Relaxed structures: ZrC

In ZrC, one Zr atom in 18 (site 1 of 3) was replaced by Al, Ga or Sn. All runs used one cell of 36 atoms, in which the atoms and the lattice relaxed.

Al substituting for Zr (site 1 of 3) in ZrC (P63mc), 1 in 18, relaxed in r2SCAN (VASP):
{"group": "P31m", "cell": {"a": 6.264, "c": 17.134}, "sites": [["Al", "1a", 0, 0, 0.8335], ["C", "1a", 0, 0, 0.0427], ["C", "1a", 0, 0, 0.7113], ["C", "2b", "1/3", "2/3", 0.0328], ["C", "2b", "1/3", "2/3", 0.7082], ["C", "3c", 0, 0.3328, 0.5389], ["C", "3c", 0, 0.3379, 0.2074], ["C", "3c", 0, 0.6672, 0.3759], ["C", "3c", 0, 0.6817, 0.872], ["Zr", "1a", 0, 0, 0.1681], ["Zr", "2b", "1/3", "2/3", 0.1633], ["Zr", "2b", "1/3", "2/3", 0.837], ["Zr", "3c", 0, 0.331, 0.669], ["Zr", "3c", 0, 0.3344, 0.3366], ["Zr", "3c", 0, 0.6663, 0.5027], ["Zr", "3c", 0, 0.673, 0.9977]]}

Al substituting for Zr (site 1 of 3) in ZrC (P63mc), 1 in 18, relaxed in PBEsol (VASP):
{"group": "P31m", "cell": {"a": 6.241, "c": 16.862}, "sites": [["Al", "1a", 0, 0, 0.8342], ["C", "1a", 0, 0, 0.0435], ["C", "1a", 0, 0, 0.7103], ["C", "2b", "1/3", "2/3", 0.0306], ["C", "2b", "1/3", "2/3", 0.7078], ["C", "3c", 0, 0.3336, 0.5378], ["C", "3c", 0, 0.3394, 0.2073], ["C", "3c", 0, 0.6677, 0.376], ["C", "3c", 0, 0.681, 0.8717], ["Zr", "1a", 0, 0, 0.1696], ["Zr", "2b", "1/3", "2/3", 0.1628], ["Zr", "2b", "1/3", "2/3", 0.8378], ["Zr", "3c", 0, 0.3313, 0.669], ["Zr", "3c", 0, 0.3349, 0.3374], ["Zr", "3c", 0, 0.6668, 0.5036], ["Zr", "3c", 0, 0.6741, 0.9983]]}

Ga substituting for Zr (site 1 of 3) in ZrC (P63mc), 1 in 18, relaxed in r2SCAN (VASP):
{"group": "P31m", "cell": {"a": 6.277, "c": 17.105}, "sites": [["C", "1a", 0, 0, 0.0438], ["C", "1a", 0, 0, 0.7084], ["C", "2b", "1/3", "2/3", 0.0327], ["C", "2b", "1/3", "2/3", 0.7078], ["C", "3c", 0, 0.3336, 0.5383], ["C", "3c", 0, 0.3385, 0.2076], ["C", "3c", 0, 0.6675, 0.3758], ["C", "3c", 0, 0.6777, 0.8726], ["Ga", "1a", 0, 0, 0.8327], ["Zr", "1a", 0, 0, 0.1691], ["Zr", "2b", "1/3", "2/3", 0.1636], ["Zr", "2b", "1/3", "2/3", 0.8369], ["Zr", "3c", 0, 0.3324, 0.6686], ["Zr", "3c", 0, 0.3346, 0.337], ["Zr", "3c", 0, 0.6666, 0.5027], ["Zr", "3c", 0, 0.6736, 0.9982]]}

Ga substituting for Zr (site 1 of 3) in ZrC (P63mc), 1 in 18, relaxed in PBEsol (VASP):
{"group": "P31m", "cell": {"a": 6.246, "c": 16.863}, "sites": [["C", "1a", 0, 0, 0.0445], ["C", "1a", 0, 0, 0.7078], ["C", "2b", "1/3", "2/3", 0.0309], ["C", "2b", "1/3", "2/3", 0.7076], ["C", "3c", 0, 0.3341, 0.5374], ["C", "3c", 0, 0.3397, 0.2075], ["C", "3c", 0, 0.6678, 0.376], ["C", "3c", 0, 0.6786, 0.8722], ["Ga", "1a", 0, 0, 0.8327], ["Zr", "1a", 0, 0, 0.1704], ["Zr", "2b", "1/3", "2/3", 0.1632], ["Zr", "2b", "1/3", "2/3", 0.8377], ["Zr", "3c", 0, 0.3327, 0.6684], ["Zr", "3c", 0, 0.3351, 0.3377], ["Zr", "3c", 0, 0.667, 0.5035], ["Zr", "3c", 0, 0.6745, 0.9987]]}

Sn substituting for Zr (site 1 of 3) in ZrC (P63mc), 1 in 18, relaxed in r2SCAN (VASP):
{"group": "P31m", "cell": {"a": 6.288, "c": 17.255}, "sites": [["C", "1a", 0, 0, 0.043], ["C", "1a", 0, 0, 0.7033], ["C", "2b", "1/3", "2/3", 0.0367], ["C", "2b", "1/3", "2/3", 0.7075], ["C", "3c", 0, 0.3336, 0.5369], ["C", "3c", 0, 0.3363, 0.2086], ["C", "3c", 0, 0.6671, 0.3754], ["C", "3c", 0, 0.6673, 0.8748], ["Sn", "1a", 0, 0, 0.8319], ["Zr", "1a", 0, 0, 0.1691], ["Zr", "2b", "1/3", "2/3", 0.1663], ["Zr", "2b", "1/3", "2/3", 0.8357], ["Zr", "3c", 0, 0.3341, 0.3368], ["Zr", "3c", 0, 0.3368, 0.6651], ["Zr", "3c", 0, 0.6667, 0.5009], ["Zr", "3c", 0, 0.67, 0.0011]]}

Sn substituting for Zr (site 1 of 3) in ZrC (P63mc), 1 in 18, relaxed in PBEsol (VASP):
{"group": "P31m", "cell": {"a": 6.251, "c": 17.053}, "sites": [["C", "1a", 0, 0, 0.0435], ["C", "1a", 0, 0, 0.7022], ["C", "2b", "1/3", "2/3", 0.0359], ["C", "2b", "1/3", "2/3", 0.7074], ["C", "3c", 0, 0.3336, 0.5358], ["C", "3c", 0, 0.337, 0.2087], ["C", "3c", 0, 0.6672, 0.3755], ["C", "3c", 0, 0.6674, 0.8749], ["Sn", "1a", 0, 0, 0.8316], ["Zr", "1a", 0, 0, 0.1699], ["Zr", "2b", "1/3", "2/3", 0.1662], ["Zr", "2b", "1/3", "2/3", 0.8362], ["Zr", "3c", 0, 0.3343, 0.3374], ["Zr", "3c", 0, 0.3375, 0.6646], ["Zr", "3c", 0, 0.6667, 0.5014], ["Zr", "3c", 0, 0.6705, 0.0017]]}
